Triclinic HHgCl3 from first principles

The starting structure is a calculated one from the Alexandria database (agm005762539).

HSE06+D3: hybrid DFT (VASP), gave the structure
r2SCAN+D3(BJ): meta-GGA DFT (our DFT code), relaxed for itself
PET-MAD-S 1.6+D3(BJ): machine-learned potential, relaxed for itself

Computing times, on virtual CPUs of a shared AMD EPYC server
Method | k-points | One run
HSE06+D3 (VASP) | 4×2×2 | not given
r2SCAN+D3(BJ) (our DFT code) | 7×4×3 | 69 s on 1 CPU
r2SCAN+D4 (our DFT code) | 7×4×3 | 36 s on 1 CPU
SCAN+rVV10 (VASP) | 7×4×3 | not given
PET-MAD-S 1.6+D3(BJ) | n/a | under 1 s on 1 CPU
One run is the wall time to compute the 10-atom cell from scratch, at fixed geometry with those k-points, plus any analysis of its bands, orbitals and charges, which differs between methods. Semilocal runs correct the energies, forces and stresses of HSE06+D3 (VASP) for a coarse k-mesh, and a single run's time leaves them out.

Spin-orbit coupling is left out of the properties listed below, though the crystal holds Hg. HSE06+D3 (VASP): In tests on layered crystals, this functional mostly had a layer's own lattice within 1%, but put the layers 2 to 3% too far apart. The HSE06+D3 k-mesh is coarse, which can put its gap about 0.05 eV off.

The crystal is triclinic, P-1 (No. 2), with a = 4.069 Å, b = 7.608 Å, c = 9.314 Å, α = 96.4°, β = 97.9°, γ = 105.5°. Its sites are H 2i (0.231, 0.369, 0.606); Cl 2i (0.765, 0.439, 0.174), 2i (0.230, 0.945, 0.171), 2i (0.318, 0.248, 0.523); Hg 2i (0.000, 0.194, 0.173).

Property | HSE06+D3 | r2SCAN+D3(BJ) | PET-MAD-S 1.6+D3(BJ)
Band gap (eV) | 4.59 | 3.40 | n/a
Formation energy (eV/atom) | n/a | −0.737 | −0.732
Volume per atom (Å³) | 27.19 | 24.84 | 24.67
Bulk modulus (GPa) | n/a | n/a | 10
Harmonic-mean electron mass (m_e) | n/a | 0.586 | n/a

In HSE06+D3 the gap is indirect; the valence edge is mainly Cl p; the conduction edge is mainly Hg s and Cl p. LDA in the program Quantum ESPRESSO disagrees on the volume per atom, giving 21.98 Å³. LDA in the program VASP has no result, as it relaxes the crystal to another structure. Local-orbital PBEsol+D3(BJ) in the program SIESTA has no result, as its relaxation didn't settle in 14 steps.

At 0 K, HSE06+D3 finds no imaginary vibration at the zone centre.